Crystal record: Hf2IrPtCu2Al2 (Fmm2)

This crystal was built from Ti2IrPtCu2Al2 (P-4m2) by replacing Ti by Hf, then rearranging the Al and Hf atoms into a pattern of space group Fmm2.

How was it computed?
The geometry is from r2SCAN (VASP, 500 eV cutoff) under symmetry constraints. Values from PBEsol (VASP) and the machine-learned potential PET-MAD-S 1.6 follow a separate relaxation.

Computing times, on virtual CPUs of a shared Intel Xeon server
Method | k-points | One run
r2SCAN (VASP) | 6×6×6 | not given
r2SCAN (GPAW) | 6×6×6 | 9.4 min on 8 CPUs
PBEsol (VASP) | 6×6×6 | not given
MS0 (VASP) | 6×6×6 | not given
PET-MAD-S 1.6 | n/a | under 1 s on 1 CPU
One run is the wall time to compute the 16-atom cell from scratch, at fixed geometry with those k-points, plus any analysis of its bands, orbitals and charges, which differs between methods.

The density of states is a broadened average over interpolated bands, and can be 20% or more from the value at the Fermi level itself.

Where are the atoms?
data_Hf2IrPtCu2Al2
_symmetry_space_group_name_H-M 'Fmm2'
_symmetry_Int_Tables_number 42
_cell_length_a 8.794
_cell_length_b 8.835
_cell_length_c 12.794
_cell_angle_alpha 90
_cell_angle_beta 90
_cell_angle_gamma 90
loop_
_atom_site_label
_atom_site_fract_x
_atom_site_fract_y
_atom_site_fract_z
Al1 0.25 0.25 0.3741
Al2 0 0 0.1302
Hf1 0 0 0.6256
Hf2 0.25 0.25 0.1272
Al3 0 0 0.8693
Hf3 0 0 0.3734
Cu1 0 0.26 0.2679
Cu2 0.2742 0 0.4842
Ir1 0.255 0 0.2472
Pt1 0 0.2493 0.0001

What does the calculation predict?
Property | r2SCAN | PBEsol | PET-MAD-S 1.6
Formation energy (eV/atom) | −0.693 | −0.632 | −0.656
Volume per atom (Å³) | 15.53 | 15.35 | 15.60
Density of states within 0.4 eV of E_F (states/eV per atom) | 0.41 | 0.48 | n/a

It has no band gap in r2SCAN.

What is known of its stability?
At 0 K, PET-MAD-S 1.6 finds it unstable against strain. In r2SCAN another ordering, of space group P-4m2, lies 90 meV/atom lower.